Relaxed structures: LiScTe4

Films of LiScTe4 with (001) faces were cut to different thicknesses. Each has the bulk's composition, and bare surfaces. The in-plane lattice was held at the bulk's, and all atoms relaxed.

The (001) surface of LiScTe4 (P21/c), 3.5 Å film, relaxed in PBEsol (VASP):
6
Lattice="6.9225 0 0 0 6.9704 0 0 0 14.6333" pbc="T T F"
Te 4.303 4.378 6.707
Te 6.005 0.911 6.775
Li 3.44 0 7.317
Sc 6.901 3.485 7.317
Te 2.577 2.592 7.926
Te 0.875 6.06 7.858

The (001) surface of LiScTe4 (P21/c), 7.0 Å film, relaxed in PBEsol (VASP):
12
Lattice="6.9225 0 0 0 6.9704 0 0 0 18.1106" pbc="T T F"
Te 6.211 1.369 6.838
Te 4.671 4.005 7.036
Te 0.996 5.919 7.165
Li 3.656 0.083 7.259
Te 2.76 2.437 8.409
Sc 0.151 3.614 8.595
Sc 6.708 0.129 9.516
Te 4.099 5.922 9.702
Te 5.862 2.433 10.946
Li 3.203 3.568 10.851
Te 2.187 0.52 11.074
Te 0.648 4.854 11.272

The (001) surface of LiScTe4 (P21/c), 10.4 Å film, relaxed in PBEsol (VASP):
18
Lattice="6.9225 0 0 0 6.9704 0 0 0 21.5878" pbc="T T F"
Te 6.086 1.128 6.496
Te 4.367 4.485 6.522
Li 3.579 0.18 7.434
Sc 6.866 3.587 7.6
Te 2.699 2.846 8.004
Te 0.804 6.381 7.977
Te 4.225 6.196 9.964
Te 5.999 2.641 10.094
Sc 6.88 0 10.794
Li 3.419 3.485 10.794
Te 0.839 4.329 11.494
Te 2.613 0.774 11.624
Te 6.033 0.59 13.611
Te 4.139 4.125 13.583
Sc 6.894 3.384 13.987
Li 3.259 6.79 14.154
Te 2.471 2.485 15.066
Te 0.752 5.843 15.092

The (001) surface of LiScTe4 (P21/c), 13.9 Å film, relaxed in PBEsol (VASP):
24
Lattice="6.9225 0 0 0 6.9704 0 0 0 25.065" pbc="T T F"
Te 6.045 1.067 6.459
Te 4.348 4.376 6.546
Li 3.577 0.118 7.437
Sc 6.814 3.461 7.672
Te 0.819 6.232 7.791
Te 2.659 2.782 8.053
Te 4.219 6.138 9.964
Te 5.978 2.521 10.186
Sc 0.061 6.775 10.59
Li 3.312 3.453 10.796
Te 2.594 0.719 11.6
Te 0.686 4.18 11.741
Te 6.13 0.695 13.324
Te 4.222 4.205 13.465
Li 3.505 6.938 14.269
Sc 6.755 3.29 14.475
Te 0.839 6.006 14.879
Te 2.597 2.653 15.101
Te 4.157 6.267 17.012
Te 5.997 2.747 17.274
Sc 0.002 6.946 17.393
Li 3.239 3.603 17.628
Te 2.468 0.891 18.519
Te 0.771 4.552 18.606
